Computed properties of Sc2RuCo3 (R-3m)

Sc2RuCo3 was derived from Sc2FeCo3 (R-3m) by replacing Fe by Ru.

How was it computed?
Structure relaxed by r2SCAN in our DFT code. Relaxed separately: the hybrid HSE06 (our DFT code) and PBEsol (our DFT code).

Computing times, on virtual CPUs of a shared AMD EPYC server
Method | k-points | One run
r2SCAN (our DFT code) | 9×9×9 | 92 s on 1 CPU
PBEsol (our DFT code) | 9×9×9 | 53 s on 1 CPU
r2SCAN (our DFT code, second run) | 9×9×9 | 95 s on 2 CPUs
HSE06 (our DFT code) | 7×7×7 | 46 s on 8 CPUs
HISS (our DFT code) | 7×7×7 | 54 s on 8 CPUs
PBEsol+DMFT (w2dynamics) | 12×12×12 | not given
One run is the wall time to compute the 6-atom cell from scratch, at fixed geometry with those k-points, plus any analysis of its bands, orbitals and charges, which differs between methods. DMFT's k-points and times are for primitive cells, which can have fewer atoms, and one run covers its bands and all the iterations of its loop.

r2SCAN tends to overstate a metal's moments. HSE06 tends to make a metal's bands too wide and its moments too large, so a GGA is often nearer to measurement. The density of states is a broadened average over interpolated bands, and can be 20% or more from the value at the Fermi level itself. The spins were started parallel, and another order may lie lower.

Where are the atoms?
The crystal is trigonal (R-3m). Its primitive cell in POSCAR format:
Sc2RuCo3
1.0
2.4757 1.4294 4.0987
-2.4757 1.4294 4.0987
0 -2.8587 4.0987
Sc Ru Co
2 1 3
Direct
0.3748 0.3748 0.3748
0.6252 0.6252 0.6252
0 0 0
0 0 0.5
0.5 0 0
0 0.5 0

What does the calculation predict?
Property | Method and value
Formation energy (eV/atom) | r2SCAN gives −0.350, HSE06 gives −0.433, PBEsol gives −0.364
Spin moment per atom (μB) | r2SCAN gives 0.74, HSE06 gives 0.89, PBEsol gives 0.27
Volume per atom (Å³) | r2SCAN gives 14.50, HSE06 gives 15.19, PBEsol gives 13.64
Bulk modulus (GPa) | PBEsol gives 168
Density of states at E_F (states/eV per atom) | r2SCAN gives 0.77, HSE06 gives 0.35, PBEsol gives 1.13
Shear modulus (GPa) | PBEsol gives 63

It has no band gap in r2SCAN, and the states at the Fermi level are mainly Co d. It has none in HSE06 or HISS either. GAM in the program VASP disagrees on the formation energy, giving −0.156 eV/atom. Dynamical mean-field theory (PBEsol+DMFT in w2dynamics; U = 7.3 eV and J = 0.88 eV on Co d; U = 4.7 eV and J = 0.62 eV on Ru d) describes the paramagnet at 600 K. Such results depend on U and J. The paramagnet is a Fermi liquid. It has a mass enhancement of 1.6 and no large unscreened d moment.

What is known of its stability?
At 0 K, r2SCAN finds no imaginary vibration at the zone centre, though HSE06 finds it unstable against strain.